Relaxed structures: RbMgAuTe2

In RbMgAuTe2, a fraction x of the Mg atoms was replaced by Zn. Every composition used one cell of 10 atoms with 2 of these sites, and the atoms and the lattice relaxed.

RbMgAuTe2 (Cmme), relaxed in HSE06 (VASP):
{"group": "Cmme", "cell": {"a": 6.893, "b": 15.305, "c": 6.678}, "sites": [["Au", "4d", 0, 0, 0.5], ["Mg", "4a", 0.25, 0, 0], ["Rb", "4g", 0, 0.25, 0.7242], ["Te", "8m", 0, 0.1136, 0.2125]]}

Rb2MgZnAu2Te4 (C222), relaxed in PBEsol (VASP):
{"group": "C222", "cell": {"a": 6.565, "b": 14.638, "c": 6.763}, "sites": [["Au", "4f", 0.2238, 0.5, 0.5], ["Mg", "2b", 0, 0.5, 0], ["Rb", "4k", 0.25, 0.25, 0.7249], ["Te", "8l", 0.2337, 0.1144, 0.212], ["Zn", "2a", 0, 0, 0]]}

Rb2MgZnAu2Te4 (C222), relaxed in r2SCAN (VASP):
{"group": "C222", "cell": {"a": 6.638, "b": 14.869, "c": 6.891}, "sites": [["Au", "4f", 0.2318, 0.5, 0.5], ["Mg", "2b", 0, 0.5, 0], ["Rb", "4k", 0.25, 0.25, 0.7256], ["Te", "8l", 0.2362, 0.1111, 0.2112], ["Zn", "2a", 0, 0, 0]]}

RbZnAuTe2 (Cmme), relaxed in PBEsol (VASP):
{"group": "Cmme", "cell": {"a": 6.312, "b": 14.223, "c": 7.176}, "sites": [["Au", "4d", 0, 0, 0.5], ["Rb", "4g", 0, 0.25, 0.2608], ["Te", "8m", 0, 0.108, 0.7897], ["Zn", "4a", 0.25, 0, 0]]}

RbZnAuTe2 (Cmme), relaxed in r2SCAN (VASP):
{"group": "Cmme", "cell": {"a": 6.508, "b": 14.458, "c": 7.155}, "sites": [["Au", "4d", 0, 0, 0.5], ["Rb", "4g", 0, 0.25, 0.2647], ["Te", "8m", 0, 0.1063, 0.7919], ["Zn", "4a", 0.25, 0, 0]]}
